Computed properties of TiNb2Si5Ge (C2)

TiNb2Si5Ge was modelled from TiNb2Ge6 (C222) by replacing 83.3% of the Ge by Si in an ordered pattern.

How was it computed?
The DFT code relaxed the cell in r2SCAN, with the DFT code's soft PAW datasets, plane waves to 500 eV, Gaussian smearing of 0.1 eV. A copy was also relaxed with PBEsol and the machine-learned potential PET-OMat-S.

Computing times, on virtual CPUs of a shared AMD EPYC server
Method | k-points | One run
r2SCAN | 8×8×5 | 82 s on 1 CPU
PBEsol | 8×8×5 | 52 s on 1 CPU
r2SCAN+SOC | 8×8×5 | 2.5 min on 2 CPUs
HSE03 | 8×8×5 | 78 s on 6 CPUs
PET-OMat-S | n/a | under 1 s on 1 CPU
One run is the wall time to compute the 9-atom cell from scratch, at fixed geometry with those k-points, plus any analysis of its bands, orbitals and charges, which differs between methods.

The density of states is a broadened average over interpolated bands, and can be 20% or more from the value at the Fermi level itself.

Where are the atoms?
data_TiNb2Si5Ge
_symmetry_space_group_name_H-M 'C2'
_symmetry_Int_Tables_number 5
_cell_length_a 4.784
_cell_length_b 8.329
_cell_length_c 6.614
_cell_angle_alpha 90
_cell_angle_beta 90.06
_cell_angle_gamma 90
loop_
_atom_site_label
_atom_site_fract_x
_atom_site_fract_y
_atom_site_fract_z
Ti1 0 0.9998 0
Si1 0 0.6558 0
Ge1 0 0.3413 0
Si2 0.2473 0.4222 0.3357
Si3 0.2561 0.0799 0.3307
Nb1 0.2522 0.2494 0.6645

What does the calculation predict?
Formation energy (eV/atom): r2SCAN gives −0.501, PBEsol gives −0.633, PET-OMat-S gives −0.502
Volume per atom (Å³): r2SCAN gives 14.64, PBEsol gives 14.45, PET-OMat-S gives 14.89
Bulk modulus (GPa): r2SCAN gives 168, PBEsol gives 172, PET-OMat-S gives 158
Density of states within 0.4 eV of E_F (states/eV per atom): r2SCAN gives 0.27, PBEsol gives 0.30

It has no band gap in r2SCAN, and the states at the Fermi level are mainly Nb d and Ti d. It has none in HSE03 either.

What is known of its stability?
At 0 K, PBEsol finds no imaginary vibration at the zone centre. Its r2SCAN energy of mixing from TiNb2Ge6 and TiNb2Si6 in the C222 structure is +11 meV/atom.